Relaxed structures: AuIn

The crystal structure of AuIn was changed from Cm to CuPt type or CsCl type. The composition was held, and the atoms and the lattice relaxed within each structure's symmetry.

AuIn (Cm), unstable to distortion according to a learned potential, relaxed in PBEsol (VASP):
{"group": "Cm", "cell": {"a": 11.837, "b": 3.362, "c": 7.106, "beta": 118.44}, "sites": [["Au", "2a", 0.0057, 0.5, 0.8148], ["Au", "2a", 0.1045, 0, 0.5822], ["Au", "2a", 0.3248, 0.5, 0.8568], ["In", "2a", 0.018, 0.5, 0.2272], ["In", "2a", 0.2165, 0, 0.0557], ["In", "2a", 0.3306, 0.5, 0.4632]]}

AuIn (Cm), unstable to distortion according to a learned potential, relaxed in r2SCAN (our DFT code):
{"group": "Cm", "cell": {"a": 12.08, "b": 3.456, "c": 7.088, "beta": 119.17}, "sites": [["Au", "2a", 0.1777, 0, 0.1477], ["Au", "2a", 0.4001, 0.5, 0.4208], ["Au", "2a", 0.494, 0, 0.1761], ["In", "2a", 0.1651, 0, 0.537], ["In", "2a", 0.2827, 0.5, 0.949], ["In", "2a", 0.4804, 0, 0.7693]]}

AuIn (R-3m), unstable to distortion according to a learned potential, relaxed in PBEsol (VASP):
{"group": "R-3m", "cell": {"a": 3.585, "c": 11.564}, "sites": [["Au", "3b", 0, 0, 0.5], ["In", "3a", 0, 0, 0]]}

AuIn (Pm-3m), unstable to distortion according to a learned potential, relaxed in PBEsol (VASP):
{"group": "Pm-3m", "cell": {"a": 3.423}, "sites": [["Au", "1b", 0.5, 0.5, 0.5], ["In", "1a", 0, 0, 0]]}
